Orthorhombic Zr3TiNb2Ge4 from first principles

Zr3TiNb2Ge4 was derived from Ti2TaGe2 (P4/mbm) by replacing 75% of the Ti by Zr in an ordered pattern, then replacing Ta by Nb.

Our DFT code relaxed the cell in r2SCAN, with our DFT code's soft PAW datasets, plane waves to 500 eV, Gaussian smearing of 0.1 eV. That geometry also served for the hybrid HISS+SOC (our DFT code). A copy was also relaxed with the hybrid HSE06 (our DFT code) and PBEsol (our DFT code).

Computing times, on virtual CPUs of a shared AMD EPYC server
Method | k-points | One run
r2SCAN (our DFT code) | 5×5×9 | 1.8 min on 1 CPU
r2SCAN (GPAW) | 5×5×9 | not given
PBEsol (our DFT code) | 5×5×9 | 67 s on 1 CPU
r2SCAN+rVV10 (our DFT code) | 5×5×9 | 68 s on 1 CPU
HISS+SOC (our DFT code) | 5×5×9 | 7.5 min on 16 CPUs
HSE06 (our DFT code) | 5×5×9 | 92 s on 8 CPUs
One run is the wall time to compute the 10-atom cell from scratch, at fixed geometry with those k-points, plus any analysis of its bands, orbitals and charges, which differs between methods.

HSE06 tends to make a metal's bands too wide and its moments too large, so a GGA is often nearer to measurement. HISS+SOC tends to make a metal's bands too wide and its moments too large, so a GGA is often nearer to measurement. HISS is a doubly range-separated hybrid on PBE, with exact exchange only at middle range. The density of states is a broadened average over interpolated bands, and can be 20% or more from the value at the Fermi level itself.

The crystal is orthorhombic (Amm2). Its primitive cell in POSCAR format:
Zr3TiNb2Ge4
1.0
6.9457 0.041 0
0.041 6.9457 0
0 0 3.7216
Zr Ti Ge Nb
3 1 4 2
Direct
0.1758 0.6722 0
0.8278 0.3242 0
0.6714 0.8286 0
0.3277 0.1723 0
0.3672 0.8791 0.5
0.6209 0.1328 0.5
0.1383 0.3617 0.5
0.8725 0.6275 0.5
0.9993 0.0009 0.5
0.4991 0.5007 0.5

Formation energy (eV/atom): r2SCAN gives −0.786, HSE06 gives −0.827, PBEsol gives −0.791
Volume per atom (Å³): r2SCAN gives 17.95, HSE06 gives 17.77, PBEsol gives 17.50
Density of states at E_F (states/eV per atom): r2SCAN gives 0.44, HSE06 gives 0.35, PBEsol gives 0.47, HISS+SOC gives 0.33

It has no band gap in r2SCAN, and the states at the Fermi level are mainly Nb d and Zr d. It has none in HISS+SOC or HSE06 either.

At 0 K, the machine-learned potential PET-MAD-S 1.6 finds no imaginary vibration in a supercell of 80 atoms.